Relaxed structures: SnGe9Si2

In SnGe9Si2, every Sn atom was replaced by C or Pb. Each began in the structure of SnGe9Si2, and the atoms and the lattice relaxed within its symmetry.

SnGe9Si2 (P3m1), relaxed in PBEsol (our DFT code):
{"group": "P3m1", "cell": {"a": 4.012, "c": 19.93}, "sites": [["Ge", "1b", "1/3", "2/3", 0.1776], ["Ge", "1b", "1/3", "2/3", 0.6467], ["Ge", "1b", "1/3", "2/3", 0.8531], ["Ge", "1b", "1/3", "2/3", 0.977], ["Ge", "1c", "2/3", "1/3", 0.0184], ["Ge", "1c", "2/3", "1/3", 0.3643], ["Ge", "1c", "2/3", "1/3", 0.4874], ["Ge", "1c", "2/3", "1/3", 0.6881], ["Ge", "1c", "2/3", "1/3", 0.812], ["Si", "1b", "1/3", "2/3", 0.5256], ["Si", "1c", "2/3", "1/3", 0.1396], ["Sn", "1b", "1/3", "2/3", 0.3102]]}

SnGe9Si2 (P3m1), relaxed in LDA (VASP):
{"group": "P3m1", "cell": {"a": 3.999, "c": 19.865}, "sites": [["Ge", "1b", "1/3", "2/3", 0.1777], ["Ge", "1b", "1/3", "2/3", 0.6467], ["Ge", "1b", "1/3", "2/3", 0.8531], ["Ge", "1b", "1/3", "2/3", 0.977], ["Ge", "1c", "2/3", "1/3", 0.0184], ["Ge", "1c", "2/3", "1/3", 0.3641], ["Ge", "1c", "2/3", "1/3", 0.4873], ["Ge", "1c", "2/3", "1/3", 0.6882], ["Ge", "1c", "2/3", "1/3", 0.812], ["Si", "1b", "1/3", "2/3", 0.5255], ["Si", "1c", "2/3", "1/3", 0.1397], ["Sn", "1b", "1/3", "2/3", 0.3102]]}

CGe9Si2 (P3m1), relaxed in PBEsol (our DFT code):
{"group": "P3m1", "cell": {"a": 3.848, "c": 19.131}, "sites": [["C", "1b", "1/3", "2/3", 0.3098], ["Ge", "1b", "1/3", "2/3", 0.2045], ["Ge", "1b", "1/3", "2/3", 0.6361], ["Ge", "1b", "1/3", "2/3", 0.8587], ["Ge", "1b", "1/3", "2/3", 0.9864], ["Ge", "1c", "2/3", "1/3", 0.0343], ["Ge", "1c", "2/3", "1/3", 0.338], ["Ge", "1c", "2/3", "1/3", 0.4674], ["Ge", "1c", "2/3", "1/3", 0.6836], ["Ge", "1c", "2/3", "1/3", 0.8114], ["Si", "1b", "1/3", "2/3", 0.5106], ["Si", "1c", "2/3", "1/3", 0.1593]]}

PbGe9Si2 (P3m1), relaxed in PBEsol (our DFT code):
{"group": "P3m1", "cell": {"a": 4.022, "c": 20.142}, "sites": [["Ge", "1b", "1/3", "2/3", 0.1728], ["Ge", "1b", "1/3", "2/3", 0.6485], ["Ge", "1b", "1/3", "2/3", 0.8526], ["Ge", "1b", "1/3", "2/3", 0.9754], ["Ge", "1c", "2/3", "1/3", 0.016], ["Ge", "1c", "2/3", "1/3", 0.3693], ["Ge", "1c", "2/3", "1/3", 0.4913], ["Ge", "1c", "2/3", "1/3", 0.6893], ["Ge", "1c", "2/3", "1/3", 0.8121], ["Pb", "1b", "1/3", "2/3", 0.308], ["Si", "1b", "1/3", "2/3", 0.5287], ["Si", "1c", "2/3", "1/3", 0.136]]}

PbGe9Si2 (P3m1), relaxed in LDA (VASP):
{"group": "P3m1", "cell": {"a": 4.009, "c": 20.084}, "sites": [["Ge", "1b", "1/3", "2/3", 0.1727], ["Ge", "1b", "1/3", "2/3", 0.6486], ["Ge", "1b", "1/3", "2/3", 0.8526], ["Ge", "1b", "1/3", "2/3", 0.9753], ["Ge", "1c", "2/3", "1/3", 0.016], ["Ge", "1c", "2/3", "1/3", 0.3694], ["Ge", "1c", "2/3", "1/3", 0.4912], ["Ge", "1c", "2/3", "1/3", 0.6894], ["Ge", "1c", "2/3", "1/3", 0.8122], ["Pb", "1b", "1/3", "2/3", 0.3079], ["Si", "1b", "1/3", "2/3", 0.5287], ["Si", "1c", "2/3", "1/3", 0.136]]}
